SrGaB2O6 (R-3)

SrGaB2O6 was modelled from SrInB2O6 (R-3) by replacing In by Ga.

Method
We optimised the atoms and lattice with plane-wave PBEsol in Quantum ESPRESSO, keeping the symmetry. For comparison we relaxed it with the machine-learned potential MACE-MPA-0.

Computing times, on virtual CPUs of a shared AMD EPYC server
Method | k-points | One run
PBEsol (Quantum ESPRESSO) | 8×8×8 | 2.4 min on 8 CPUs
r2SCAN (VASP) | 8×8×8 | not given
MACE-MPA-0 | n/a | under 1 s on 1 CPU
One run is the wall time to compute the 10-atom cell from scratch, at fixed geometry with those k-points, plus any analysis of its bands, orbitals and charges, which differs between methods.

The density of states is a broadened average over interpolated bands, and can be 20% or more from the value at the Fermi level itself.

Structure
The crystal is trigonal (R-3). Its primitive cell in POSCAR format:
SrGaB2O6
1.0
4.8501 0 0
-2.4251 -4.2003 0
0 2.8002 -5.5325
B O Sr Ga
2 6 1 1
Direct
0.2331 0.4662 0.6992
0.7669 0.5338 0.3008
0.4908 0.4232 0.7111
0.5092 0.5768 0.2889
0.2879 0.7787 0.7111
0.7121 0.2213 0.2889
0.9324 0.2203 0.7111
0.0676 0.7797 0.2889
0 0 0
0.5 0 0.5

Stability
At 0 K, MACE-MPA-0 finds no imaginary vibration in a supercell of 80 atoms.

Properties
Formation energy (eV/atom): PBEsol gives −2.316, MACE-MPA-0 gives −2.438
Volume per atom (Å³): PBEsol gives 11.27, MACE-MPA-0 gives 11.89
Bulk modulus (GPa): MACE-MPA-0 gives 104
Density of states at E_F (states/eV per atom): PBEsol gives 0.70

It has no band gap in PBEsol, and the states at the Fermi level are mainly O p. The hybrid HSE06 in the program VASP has no result, as it failed a test of convergence.